Relaxed structures: MgHfN2

In MgHfN2, every Mg atom was replaced by Zn or Cd. Each began in the structure of MgHfN2, and the atoms and the lattice relaxed within its symmetry.

MgHfN2 (R-3m), relaxed in HSE06 (our DFT code):
{"group": "R-3m", "cell": {"a": 3.182, "c": 15.337}, "sites": [["Hf", "3b", 0, 0, 0.5], ["Mg", "3a", 0, 0, 0], ["N", "6c", 0, 0, 0.2455]]}

MgHfN2 (R-3m), relaxed in r2SCAN (our DFT code):
{"group": "R-3m", "cell": {"a": 3.181, "c": 15.352}, "sites": [["Hf", "3b", 0, 0, 0.5], ["Mg", "3a", 0, 0, 0], ["N", "6c", 0, 0, 0.2456]]}

MgHfN2 (R-3m), relaxed in LDA (Quantum ESPRESSO):
{"group": "R-3m", "cell": {"a": 3.152, "c": 15.145}, "sites": [["Hf", "3b", 0, 0, 0.5], ["Mg", "3a", 0, 0, 0], ["N", "6c", 0, 0, 0.2458]]}

MgHfN2 (R-3m), relaxed in revTPSS (VASP):
{"group": "R-3m", "cell": {"a": 3.179, "c": 15.347}, "sites": [["Hf", "3b", 0, 0, 0.5], ["Mg", "3a", 0, 0, 0], ["N", "6c", 0, 0, 0.2457]]}

ZnHfN2 (R-3m), unstable to distortion according to a learned potential, relaxed in HSE06 (our DFT code):
{"group": "R-3m", "cell": {"a": 3.205, "c": 15.052}, "sites": [["Hf", "3b", 0, 0, 0.5], ["N", "6c", 0, 0, 0.2449], ["Zn", "3a", 0, 0, 0]]}

ZnHfN2 (R-3m), unstable to distortion according to a learned potential, relaxed in PBEsol (VASP):
{"group": "R-3m", "cell": {"a": 3.193, "c": 14.852}, "sites": [["Hf", "3b", 0, 0, 0.5], ["N", "6c", 0, 0, 0.2452], ["Zn", "3a", 0, 0, 0]]}

ZnHfN2 (R-3m), unstable to distortion according to a learned potential, relaxed in GAM (VASP):
{"group": "R-3m", "cell": {"a": 3.231, "c": 15.329}, "sites": [["Hf", "3b", 0, 0, 0.5], ["N", "6c", 0, 0, 0.2434], ["Zn", "3a", 0, 0, 0]]}

ZnHfN2 (R-3m), unstable to distortion according to a learned potential, relaxed in revTPSS (VASP):
{"group": "R-3m", "cell": {"a": 3.203, "c": 14.907}, "sites": [["Hf", "3b", 0, 0, 0.5], ["N", "6c", 0, 0, 0.2454], ["Zn", "3a", 0, 0, 0]]}

ZnHfN2 (R-3m), unstable to distortion according to a learned potential, relaxed in LDA (SIESTA):
{"group": "R-3m", "cell": {"a": 3.169, "c": 14.754}, "sites": [["Hf", "3b", 0, 0, 0.5], ["N", "6c", 0, 0, 0.2458], ["Zn", "3a", 0, 0, 0]]}

CdHfN2 (R-3m), relaxed in PBEsol (VASP):
{"group": "R-3m", "cell": {"a": 3.272, "c": 16.116}, "sites": [["Cd", "3a", 0, 0, 0], ["Hf", "3b", 0, 0, 0.5], ["N", "6c", 0, 0, 0.2365]]}

CdHfN2 (R-3m), relaxed in GAM (VASP):
{"group": "R-3m", "cell": {"a": 3.312, "c": 16.691}, "sites": [["Cd", "3a", 0, 0, 0], ["Hf", "3b", 0, 0, 0.5], ["N", "6c", 0, 0, 0.2346]]}

CdHfN2 (R-3m), relaxed in LDA (Quantum ESPRESSO):
{"group": "R-3m", "cell": {"a": 3.258, "c": 15.916}, "sites": [["Cd", "3a", 0, 0, 0], ["Hf", "3b", 0, 0, 0.5], ["N", "6c", 0, 0, 0.2371]]}

CdHfN2 (R-3m), relaxed in revTPSS (VASP):
{"group": "R-3m", "cell": {"a": 3.285, "c": 16.253}, "sites": [["Cd", "3a", 0, 0, 0], ["Hf", "3b", 0, 0, 0.5], ["N", "6c", 0, 0, 0.2364]]}

CdHfN2 (R-3m), held on the lattice of MgHfN2, relaxed in HSE06 (our DFT code):
{"group": "R-3m", "cell": {"a": 3.182, "c": 15.337}, "sites": [["Cd", "3a", 0, 0, 0], ["Hf", "3b", 0, 0, 0.5], ["N", "6c", 0, 0, 0.2394]]}

CdHfN2 (R-3m), held on the lattice of MgHfN2, relaxed in PBEsol (VASP):
{"group": "R-3m", "cell": {"a": 3.166, "c": 15.269}, "sites": [["Cd", "3a", 0, 0, 0], ["Hf", "3b", 0, 0, 0.5], ["N", "6c", 0, 0, 0.2389]]}

CdHfN2 (R-3m), held on the lattice of MgHfN2, relaxed in r2SCAN (our DFT code):
{"group": "R-3m", "cell": {"a": 3.181, "c": 15.352}, "sites": [["Cd", "3a", 0, 0, 0], ["Hf", "3b", 0, 0, 0.5], ["N", "6c", 0, 0, 0.2393]]}

CdHfN2 (R-3m), held on the lattice of MgHfN2, relaxed in GAM (VASP):
{"group": "R-3m", "cell": {"a": 3.195, "c": 15.444}, "sites": [["Cd", "3a", 0, 0, 0], ["Hf", "3b", 0, 0, 0.5], ["N", "6c", 0, 0, 0.2379]]}

CdHfN2 (R-3m), held on the lattice of MgHfN2, relaxed in revTPSS (VASP):
{"group": "R-3m", "cell": {"a": 3.179, "c": 15.347}, "sites": [["Cd", "3a", 0, 0, 0], ["Hf", "3b", 0, 0, 0.5], ["N", "6c", 0, 0, 0.2388]]}

CdHfN2 (R-3m), held on the lattice of MgHfN2, relaxed in LDA (SIESTA):
{"group": "R-3m", "cell": {"a": 3.151, "c": 15.199}, "sites": [["Cd", "3a", 0, 0, 0], ["Hf", "3b", 0, 0, 0.5], ["N", "6c", 0, 0, 0.2392]]}
